Relaxed structures: Y2CN2O2

Shear strain was applied to Y2CN2O2 between [11-20] and [1-100]. The strain is the decrease of the right angle between them, in hundredths of a radian. Only the atoms relaxed in the strained cells.

Y2CN2O2 (P-3m1), relaxed in LDA (GPAW):
{"group": "P-3m1", "cell": {"a": 3.641, "c": 8.048}, "sites": [["C", "1a", 0, 0, 0], ["N", "2c", 0, 0, 0.1524], ["O", "2d", "1/3", "2/3", 0.6025], ["Y", "2d", "1/3", "2/3", 0.3232]]}

Y2CN2O2 (P-3m1), relaxed in SCAN+rVV10 (VASP):
{"group": "P-3m1", "cell": {"a": 3.692, "c": 8.169}, "sites": [["C", "1a", 0, 0, 0], ["N", "2c", 0, 0, 0.1501], ["O", "2d", "1/3", "2/3", 0.6034], ["Y", "2d", "1/3", "2/3", 0.3223]]}

Y2CN2O2 (P-3m1), relaxed in optB88-vdW (SIESTA):
{"group": "P-3m1", "cell": {"a": 3.72, "c": 8.224}, "sites": [["C", "1a", 0, 0, 0], ["N", "2c", 0, 0, 0.1529], ["O", "2d", "1/3", "2/3", 0.6029], ["Y", "2d", "1/3", "2/3", 0.322]]}

Y2CN2O2 (P-3m1), +2.25% shear strain between [11-20] and [1-100], relaxed in r2SCAN (our DFT code):
{"group": "P-1", "cell": {"a": 3.672, "b": 3.708, "c": 8.18, "alpha": 90.0, "beta": 90.0, "gamma": 119.03}, "sites": [["C", "1a", 0, 0, 0], ["N", "2i", 0.0004, 0.0039, 0.15], ["O", "2i", 0.3332, 0.6709, 0.3967], ["Y", "2i", 0.3334, 0.6667, 0.6774]]}

Y2CN2O2 (P-3m1), +2.25% shear strain between [11-20] and [1-100], relaxed in PBEsol (our DFT code):
{"group": "P-1", "cell": {"a": 3.651, "b": 3.687, "c": 8.124, "alpha": 90.0, "beta": 90.0, "gamma": 119.03}, "sites": [["C", "1a", 0, 0, 0], ["N", "2i", 0.0004, 0.0036, 0.1517], ["O", "2i", 0.3332, 0.6709, 0.397], ["Y", "2i", 0.3334, 0.6668, 0.6769]]}

Y2CN2O2 (P-3m1), +2.25% shear strain between [11-20] and [1-100], relaxed in SCAN+rVV10 (VASP):
{"group": "P-1", "cell": {"a": 3.656, "b": 3.692, "c": 8.169, "alpha": 90.0, "beta": 90.0, "gamma": 119.03}, "sites": [["C", "1a", 0, 0, 0], ["N", "2i", 0.0016, 0.0035, 0.1501], ["O", "2i", 0.334, 0.671, 0.3967], ["Y", "2i", 0.3321, 0.6666, 0.6776]]}

Y2CN2O2 (P-3m1), +2.25% shear strain between [11-20] and [1-100], relaxed in optB88-vdW (SIESTA):
{"group": "P-1", "cell": {"a": 3.683, "b": 3.72, "c": 8.224, "alpha": 90.0, "beta": 90.0, "gamma": 119.03}, "sites": [["C", "1a", 0, 0, 0], ["N", "2i", 0.0002, 0.0029, 0.1529], ["O", "2i", 0.3333, 0.6711, 0.3971], ["Y", "2i", 0.3333, 0.6666, 0.678]]}

Y2CN2O2 (P-3m1), +4.5% shear strain between [11-20] and [1-100], relaxed in r2SCAN (our DFT code):
{"group": "P-1", "cell": {"a": 3.636, "b": 3.709, "c": 8.18, "alpha": 90.0, "beta": 90.0, "gamma": 118.05}, "sites": [["C", "1a", 0, 0, 0], ["N", "2i", 0.0017, 0.0085, 0.1499], ["O", "2i", 0.3329, 0.6751, 0.3968], ["Y", "2i", 0.3335, 0.6668, 0.6773]]}

Y2CN2O2 (P-3m1), +4.5% shear strain between [11-20] and [1-100], relaxed in PBEsol (our DFT code):
{"group": "P-1", "cell": {"a": 3.615, "b": 3.688, "c": 8.124, "alpha": 90.0, "beta": 90.0, "gamma": 118.05}, "sites": [["C", "1a", 0, 0, 0], ["N", "2i", 0.0013, 0.0075, 0.1517], ["O", "2i", 0.3328, 0.6751, 0.3971], ["Y", "2i", 0.3336, 0.667, 0.6768]]}

Y2CN2O2 (P-3m1), +4.5% shear strain between [11-20] and [1-100], relaxed in SCAN+rVV10 (VASP):
{"group": "P-1", "cell": {"a": 3.62, "b": 3.693, "c": 8.169, "alpha": 90.0, "beta": 90.0, "gamma": 118.05}, "sites": [["C", "1a", 0, 0, 0], ["N", "2i", 0.0028, 0.0081, 0.15], ["O", "2i", 0.3333, 0.6752, 0.3968], ["Y", "2i", 0.3328, 0.6668, 0.6775]]}

Y2CN2O2 (P-3m1), +4.5% shear strain between [11-20] and [1-100], relaxed in optB88-vdW (SIESTA):
{"group": "P-1", "cell": {"a": 3.647, "b": 3.721, "c": 8.224, "alpha": 90.0, "beta": 90.0, "gamma": 118.05}, "sites": [["C", "1a", 0, 0, 0], ["N", "2i", 0.001, 0.0064, 0.1528], ["O", "2i", 0.3327, 0.6753, 0.3972], ["Y", "2i", 0.3336, 0.6666, 0.6779]]}

Y2CN2O2 (P-3m1), +6.75% shear strain between [11-20] and [1-100], relaxed in r2SCAN (our DFT code):
{"group": "P-1", "cell": {"a": 3.6, "b": 3.71, "c": 8.18, "alpha": 90.0, "beta": 90.0, "gamma": 117.07}, "sites": [["C", "1a", 0, 0, 0], ["N", "2i", 0.0033, 0.0132, 0.1498], ["O", "2i", 0.3321, 0.6789, 0.3969], ["Y", "2i", 0.3339, 0.6672, 0.6771]]}

Y2CN2O2 (P-3m1), +6.75% shear strain between [11-20] and [1-100], relaxed in PBEsol (our DFT code):
{"group": "P-1", "cell": {"a": 3.58, "b": 3.689, "c": 8.124, "alpha": 90.0, "beta": 90.0, "gamma": 117.07}, "sites": [["C", "1a", 0, 0, 0], ["N", "2i", 0.0033, 0.0123, 0.1516], ["O", "2i", 0.3322, 0.6791, 0.3972], ["Y", "2i", 0.3338, 0.6673, 0.6766]]}

Y2CN2O2 (P-3m1), +6.75% shear strain between [11-20] and [1-100], relaxed in LDA (GPAW):
{"group": "P-1", "cell": {"a": 3.536, "b": 3.644, "c": 8.048, "alpha": 90.0, "beta": 90.0, "gamma": 117.07}, "sites": [["C", "1a", 0, 0, 0], ["N", "2i", 0.0029, 0.0098, 0.1523], ["O", "2i", 0.3322, 0.6792, 0.3977], ["Y", "2i", 0.3337, 0.6673, 0.6765]]}

Y2CN2O2 (P-3m1), +6.75% shear strain between [11-20] and [1-100], relaxed in SCAN+rVV10 (VASP):
{"group": "P-1", "cell": {"a": 3.585, "b": 3.694, "c": 8.169, "alpha": 90.0, "beta": 90.0, "gamma": 117.07}, "sites": [["C", "1a", 0, 0, 0], ["N", "2i", 0.004, 0.0131, 0.15], ["O", "2i", 0.3321, 0.6794, 0.3969], ["Y", "2i", 0.3337, 0.667, 0.6773]]}

Y2CN2O2 (P-3m1), +6.75% shear strain between [11-20] and [1-100], relaxed in optB88-vdW (SIESTA):
{"group": "P-1", "cell": {"a": 3.611, "b": 3.722, "c": 8.224, "alpha": 90.0, "beta": 90.0, "gamma": 117.07}, "sites": [["C", "1a", 0, 0, 0], ["N", "2i", 0.0026, 0.0105, 0.1528], ["O", "2i", 0.332, 0.6794, 0.3973], ["Y", "2i", 0.3339, 0.6665, 0.6777]]}
